Relaxed structures: Na3AgO2

In Na3AgO2, one Na atom in 12 (site 2 of 2) was replaced by Mg or Ca. All runs used one cell of 24 atoms, in which the atoms and the lattice relaxed.

Na3AgO2 (Ibam), relaxed in r2SCAN:
{"group": "Ibam", "cell": {"a": 5.432, "b": 10.844, "c": 5.882}, "sites": [["Ag", "4c", 0, 0, 0], ["Na", "4b", 0, 0.5, 0.25], ["Na", "8g", 0, 0.2396, 0.25], ["O", "8j", 0.2258, 0.3647, 0]]}

Na3AgO2 (Ibam), relaxed in PBEsol:
{"group": "Ibam", "cell": {"a": 5.433, "b": 10.842, "c": 5.903}, "sites": [["Ag", "4c", 0, 0, 0], ["Na", "4b", 0, 0.5, 0.25], ["Na", "8g", 0, 0.2393, 0.25], ["O", "8j", 0.2284, 0.3655, 0]]}

Mg substituting for Na (site 2 of 2) in Na3AgO2 (Ibam), 1 in 12, relaxed in r2SCAN:
24
Lattice="2.7297 5.4248 -2.9225 -2.7297 5.4248 2.9225 5.4813 0 5.8652" pbc="T T T"
Ag 2.717 5.376 0.032
O 1.046 6.686 0.212
Na 2.751 2.825 1.429
Na 0.003 2.446 1.464
Mg 0.003 5.385 1.464
Na 5.473 5.463 1.474
Na 2.718 8.022 1.46
Na 0.003 8.299 1.464
O 1.048 4.092 2.687
O -1.041 6.686 2.716
O 3.936 1.536 2.949
Ag 2.73 5.474 2.931
O 4.28 6.961 2.921
O 1.536 9.386 2.907
O 6.681 3.962 2.963
Na 5.499 2.597 4.41
Na 2.743 2.899 4.396
Na 0.034 5.424 4.432
Na 5.452 5.424 4.361
Na 2.743 8.06 4.396
Na 5.466 8.25 4.441
Ag 5.5 10.8 5.839
Ag 2.757 5.474 5.861
O 4.439 4.092 6.105

Mg substituting for Na (site 2 of 2) in Na3AgO2 (Ibam), 1 in 12, relaxed in PBEsol:
24
Lattice="2.7252 5.4334 -2.9343 -2.7252 5.4334 2.9343 5.4648 0 5.8818" pbc="T T T"
Ag 2.703 5.382 0.034
O 1.055 6.692 0.21
Na 2.748 2.833 1.439
Na 0.002 2.45 1.469
Mg 0.002 5.395 1.469
Na 5.459 5.472 1.475
Na 2.702 8.031 1.466
Na 0.002 8.315 1.469
O 1.065 4.106 2.702
O -1.052 6.692 2.728
Ag 2.712 5.486 2.932
O 4.244 6.955 2.929
O 1.514 9.414 2.919
O 3.949 1.522 2.956
O 6.679 3.98 2.966
Na 5.492 2.597 4.42
Na 2.734 2.903 4.41
Na 0.029 5.433 4.449
Na 5.439 5.433 4.371
Na 2.734 8.071 4.41
Na 5.446 8.267 4.446
Ag 2.756 5.486 5.888
O 4.404 4.106 6.117
Ag 2.765 5.382 8.785

Ca substituting for Na (site 2 of 2) in Na3AgO2 (Ibam), 1 in 12, relaxed in r2SCAN:
24
Lattice="2.7434 5.497 -2.9583 -2.7434 5.497 2.9583 5.4928 0 5.9222" pbc="T T T"
Ag 2.758 5.481 0.023
O 1.153 6.914 0.077
Na 0.001 2.468 1.48
Na 2.766 2.867 1.47
Ca 0.001 5.482 1.48
Na 5.491 5.512 1.483
Na 2.744 8.129 1.491
Na 0.001 8.482 1.48
O 1.15 4.047 2.868
O -1.152 6.914 2.883
O 3.963 1.515 2.973
O 6.707 4.013 2.963
Ag 2.757 5.514 2.973
O 4.275 7.013 2.951
O 1.531 9.51 2.961
Na 5.481 5.499 4.346
Na 5.493 2.632 4.433
Na 2.747 2.893 4.441
Na 2.747 8.138 4.441
Na 0.013 5.499 4.535
Na 5.472 8.364 4.453
Ag 2.737 5.514 5.909
Ag 5.479 10.979 5.901
O 4.345 4.047 6.014

Ca substituting for Na (site 2 of 2) in Na3AgO2 (Ibam), 1 in 12, relaxed in PBEsol:
24
Lattice="2.7392 5.4967 -2.9673 -2.7392 5.4967 2.9673 5.4854 0 5.9409" pbc="T T T"
Ag 2.747 5.476 0.029
O 1.162 6.894 0.086
Na 0.001 2.46 1.484
Na 2.763 2.871 1.476
Ca 0.001 5.479 1.484
Na 5.483 5.514 1.488
Na 2.736 8.125 1.495
Na 0.001 8.483 1.484
O 1.162 4.066 2.87
O -1.16 6.894 2.883
O 3.978 1.504 2.981
O 6.715 4.025 2.972
Ag 2.746 5.518 2.978
O 4.249 7.001 2.961
O 1.512 9.522 2.971
Na 5.491 2.628 4.448
Na 5.474 5.499 4.363
Na 2.744 2.9 4.455
Na 0.014 5.499 4.547
Na 2.744 8.137 4.455
Na 5.463 8.367 4.466
Ag 2.741 5.518 5.932
Ag 5.479 10.973 5.914
O 4.325 4.066 6.04
